Relaxed structures: Te

Films of Te with (0001) faces were cut to different thicknesses. Each has the bulk's composition, and bare surfaces. The in-plane lattice was held at the bulk's, and all atoms relaxed.

The (0001) surface of Te (P3221), 4.0 Å film, relaxed in PBEsol (VASP):
2
Lattice="4.3137 0 0 -2.1568 3.7358 0 0 0 14.9871" pbc="T T F"
Te 2.745 2.687 6.708
Te 0.954 3.721 8.279

The (0001) surface of Te (P3221), 7.9 Å film, relaxed in PBEsol (VASP):
4
Lattice="4.3137 0 0 -2.1568 3.7358 0 0 0 18.9613" pbc="T T F"
Te 2.662 2.51 6.695
Te 0.742 3.727 8.571
Te 0.715 1.221 10.39
Te -1.347 2.685 12.266

The (0001) surface of Te (P3221), 11.9 Å film, relaxed in PBEsol (VASP):
6
Lattice="4.3137 0 0 -2.1568 3.7358 0 0 0 22.9356" pbc="T T F"
Te -1.438 2.495 6.718
Te 2.876 0.008 8.479
Te 0.719 1.25 10.247
Te 2.876 2.486 12.689
Te 0.719 3.728 14.457
Te 0.719 1.241 16.218

The (0001) surface of Te (P3221), 15.9 Å film, relaxed in PBEsol (VASP):
8
Lattice="4.3137 0 0 -2.1568 3.7358 0 0 0 26.9098" pbc="T T F"
Te 2.736 2.6 6.899
Te 0.85 3.689 8.612
Te 0.704 1.284 10.489
Te 2.741 2.601 12.559
Te 0.882 3.675 14.35
Te 0.76 1.252 16.421
Te 2.77 2.581 18.298
Te 0.884 3.669 20.011
